TaNb3Se8 (P-3m1)

This crystal was modelled from TaSe2 (P-3m1) by replacing 75% of the Ta by Nb in an ordered pattern.

We optimised the atoms and lattice with plane-wave r2SCAN+D3(BJ) in our DFT code, keeping the symmetry. We then ran the hybrid HSE12s (our DFT code) on the result. For comparison we relaxed it with the hybrid HSE06+D3(BJ) (our DFT code) and rVV10 (VASP).

Computing times, on virtual CPUs of a shared AMD EPYC server
Method | k-points | One run
r2SCAN+D3(BJ) (our DFT code) | 5×5×5 | 56 s on 1 CPU
rVV10 (VASP) | 5×5×5 | not given
r2SCAN (our DFT code) | 5×5×5 | 38 s on 1 CPU
HSE12s (our DFT code) | 5×5×5 | 52 s on 8 CPUs
HSE06+D3(BJ) (our DFT code) | 5×5×5 | 66 s on 8 CPUs
One run is the wall time to compute the 12-atom cell from scratch, at fixed geometry with those k-points, plus any analysis of its bands, orbitals and charges, which differs between methods.

HSE06+D3(BJ) (our DFT code): In tests on layered crystals, this functional made a layer's own lattice about 1% too small, and put the layers about 3% too close. HSE06+D3(BJ) tends to make a metal's bands too wide and its moments too large, so a GGA is often nearer to measurement. HSE12s tends to make a metal's bands too wide and its moments too large, so a GGA is often nearer to measurement. HSE12s is a refit of the screened hybrid HSE06, with more exact exchange of half the range. The density of states is a broadened average over interpolated bands, and can be 20% or more from the value at the Fermi level itself.

Volume per atom (Å³): r2SCAN+D3(BJ) gives 21.95, HSE06+D3(BJ) gives 20.03, rVV10 gives 22.80
Density of states within 0.4 eV of E_F (states/eV per atom): r2SCAN+D3(BJ) gives 0.53, HSE06+D3(BJ) gives 0.42, rVV10 gives 0.58, HSE12s gives 0.46

It has no band gap in r2SCAN+D3(BJ), and the states at the Fermi level are mainly Nb d and Se p. It has none in HSE12s or HSE06+D3(BJ) either.

{"space_group": "P-3m1 (No. 164)", "abc_angstrom": [6.969, 6.969, 6.262], "angles": [90, 90, 120], "sites": [["Se", "6i", 0.1658, 0.3315, 0.2619], ["Se", "2d", 0.6667, 0.3333, 0.263], ["Nb", "3e", 0, 0.5, 0], ["Ta", "1a", 0, 0, 0]]}